Relaxed structures: Sr4TiRuO8

In Sr4TiRuO8, every Sr atom was replaced by Ca, Ba or Pb. Each began in the structure of Sr4TiRuO8, and the atoms and the lattice relaxed within its symmetry.

Ca4TiRuO8 (Cmmm), spin-polarized, unstable to distortion according to a learned potential, relaxed in PBEsol (VASP):
{"group": "Cmmm", "cell": {"a": 5.406, "b": 11.805, "c": 5.411}, "sites": [["Ca", "4i", 0, 0.3555, 0], ["Ca", "4j", 0, 0.1453, 0.5], ["O", "4i", 0, 0.1677, 0], ["O", "4j", 0, 0.3326, 0.5], ["O", "8o", 0.2478, 0.5, 0.2518], ["Ru", "2a", 0, 0, 0], ["Ti", "2c", 0, 0.5, 0.5]]}

Ba4TiRuO8 (Cmmm), spin-polarized, relaxed in PBEsol (VASP):
{"group": "Cmmm", "cell": {"a": 5.639, "b": 13.15, "c": 5.638}, "sites": [["Ba", "4i", 0, 0.3564, 0], ["Ba", "4j", 0, 0.1439, 0.5], ["O", "4i", 0, 0.1519, 0], ["O", "4j", 0, 0.3494, 0.5], ["O", "8o", 0.248, 0.5, 0.2515], ["Ru", "2a", 0, 0, 0], ["Ti", "2c", 0, 0.5, 0.5]]}

Pb4TiRuO8 (Cmmm), spin-polarized, unstable to distortion according to a learned potential, relaxed in PBEsol (VASP):
{"group": "Cmmm", "cell": {"a": 5.508, "b": 12.817, "c": 5.491}, "sites": [["O", "4i", 0, 0.1562, 0], ["O", "4j", 0, 0.3426, 0.5], ["O", "8o", 0.2467, 0.5, 0.2498], ["Pb", "4i", 0, 0.3524, 0], ["Pb", "4j", 0, 0.151, 0.5], ["Ru", "2a", 0, 0, 0], ["Ti", "2c", 0, 0.5, 0.5]]}

Ba4TiRuO8 (Cmmm), held on the lattice of Sr4TiRuO8, spin-polarized, relaxed in r2SCAN (VASP):
{"group": "Cmmm", "cell": {"a": 5.561, "b": 12.49, "c": 5.559}, "sites": [["Ba", "4i", 0, 0.3549, 0], ["Ba", "4j", 0, 0.1454, 0.5], ["O", "4i", 0, 0.1548, 0], ["O", "4j", 0, 0.3453, 0.5], ["O", "8o", 0.2462, 0.5, 0.2528], ["Ru", "2a", 0, 0, 0], ["Ti", "2c", 0, 0.5, 0.5]]}

Ba4TiRuO8 (Cmmm), held on the lattice of Sr4TiRuO8, spin-polarized, relaxed in PBEsol (VASP):
{"group": "Cmmm", "cell": {"a": 5.491, "b": 12.495, "c": 5.494}, "sites": [["Ba", "4i", 0, 0.3542, 0], ["Ba", "4j", 0, 0.1462, 0.5], ["O", "4i", 0, 0.1566, 0], ["O", "4j", 0, 0.3449, 0.5], ["O", "8o", 0.2479, 0.5, 0.2517], ["Ru", "2a", 0, 0, 0], ["Ti", "2c", 0, 0.5, 0.5]]}
